Relaxed structures: Ga3Al3P2As4

The amount of Si in Ga3Al3P2As4 was varied, by putting it in place of one Ga atom (site 1 of 3) in cells of 36 and 24 atoms. In each cell the atoms and the lattice relaxed.

Ga3Al3P2As4 (P3m1), relaxed in PBE (GPAW):
{"group": "P3m1", "cell": {"a": 4.002, "c": 19.766}, "sites": [["Al", "1a", 0, 0, 0.1691], ["Al", "1b", "1/3", "2/3", 0.3383], ["Al", "1b", "1/3", "2/3", 0.6686], ["As", "1a", 0, 0, 0.0431], ["As", "1b", "1/3", "2/3", 0.2122], ["As", "1b", "1/3", "2/3", 0.5425], ["As", "1b", "1/3", "2/3", 0.8723], ["Ga", "1a", 0, 0, 0.4978], ["Ga", "1a", 0, 0, 0.8281], ["Ga", "1b", "1/3", "2/3", 0.9988], ["P", "1a", 0, 0, 0.3755], ["P", "1a", 0, 0, 0.7057]]}

Si substituting for Ga (site 1 of 3) in Ga3Al3P2As4 (P3m1), 11.1% Si, relaxed in PBEsol (VASP):
{"group": "P31m", "cell": {"a": 6.846, "c": 19.44}, "sites": [["Al", "1a", 0, 0, 0.8298], ["Al", "2b", "1/3", "2/3", 0.8326], ["Al", "3c", 0, 0.3341, 0.3306], ["Al", "3c", 0, 0.3345, 0.661], ["As", "1a", 0, 0, 0.9567], ["As", "2b", "1/3", "2/3", 0.9602], ["As", "3c", 0, 0.3253, 0.1294], ["As", "3c", 0, 0.3312, 0.4568], ["As", "3c", 0, 0.3349, 0.7881], ["Ga", "1a", 0, 0, 0.5022], ["Ga", "2b", "1/3", "2/3", 0.174], ["Ga", "2b", "1/3", "2/3", 0.5002], ["Ga", "3c", 0, 0.3296, 0.0013], ["P", "1a", 0, 0, 0.2895], ["P", "1a", 0, 0, 0.624], ["P", "2b", "1/3", "2/3", 0.2945], ["P", "2b", "1/3", "2/3", 0.6225], ["Si", "1a", 0, 0, 0.1721]]}

Si substituting for Ga (site 1 of 3) in Ga3Al3P2As4 (P3m1), 11.1% Si, relaxed in PBE (GPAW):
{"group": "P31m", "cell": {"a": 6.936, "c": 19.712}, "sites": [["Al", "1a", 0, 0, 0.829], ["Al", "2b", "1/3", "2/3", 0.8319], ["Al", "3c", 0, 0.3343, 0.3306], ["Al", "3c", 0, 0.3345, 0.6614], ["As", "1a", 0, 0, 0.9552], ["As", "2b", "1/3", "2/3", 0.959], ["As", "3c", 0, 0.323, 0.1297], ["As", "3c", 0, 0.3311, 0.4563], ["As", "3c", 0, 0.3349, 0.788], ["Ga", "1a", 0, 0, 0.5024], ["Ga", "2b", "1/3", "2/3", 0.1743], ["Ga", "2b", "1/3", "2/3", 0.5004], ["Ga", "3c", 0, 0.3292, 0.0008], ["P", "1a", 0, 0, 0.2898], ["P", "1a", 0, 0, 0.625], ["P", "2b", "1/3", "2/3", 0.2956], ["P", "2b", "1/3", "2/3", 0.6235], ["Si", "1a", 0, 0, 0.1728]]}

Si substituting for Ga (site 1 of 3) in Ga3Al3P2As4 (P3m1), 16.7% Si, relaxed in PBEsol (VASP):
24
Lattice="3.9626 0 0 -1.9813 -3.4317 0 0 0 -38.6262" pbc="T T T"
Ga 0 -2.288 -38.62
As 0 -2.288 -36.163
Ga 0 0 -35.317
P 0 0 -32.945
Al 0 -2.288 -32.217
As 0 -2.288 -29.747
Ga 0 0 -28.895
P 0 0 -26.519
Al 0 -2.288 -25.791
As 0 -2.288 -23.318
Al 0 0 -22.483
As 0 0 -20.006
Ga 0 -2.288 -19.199
As 0 -2.288 -16.701
Si 0 0 -15.981
P 0 0 -13.732
Al 0 -2.288 -13.033
As 0 -2.288 -10.584
Ga 0 0 -9.724
P 0 0 -7.355
Al 0 -2.288 -6.617
As 0 -2.288 -4.155
Al 0 0 -3.306
As 0 0 -0.841

Si substituting for Ga (site 1 of 3) in Ga3Al3P2As4 (P3m1), 16.7% Si, relaxed in PBE (GPAW):
24
Lattice="4.0142 0 0 -2.0071 -3.4764 0 0 0 -39.1552" pbc="T T T"
As 0 -2.318 -36.665
Ga 0 0 -35.797
P 0 0 -33.377
Al 0 -2.318 -32.651
As 0 -2.318 -30.156
Ga 0 0 -29.283
P 0 0 -26.859
Al 0 -2.318 -26.134
As 0 -2.318 -23.633
Al 0 0 -22.797
As 0 0 -20.295
Ga 0 -2.318 -19.463
As 0 -2.318 -16.912
Si 0 0 -16.186
P 0 0 -13.914
Al 0 -2.318 -13.215
As 0 -2.318 -10.743
Ga 0 0 -9.86
P 0 0 -7.444
Al 0 -2.318 -6.707
As 0 -2.318 -4.219
Al 0 0 -3.37
As 0 0 -0.882
Ga 0 -2.318 -0.01
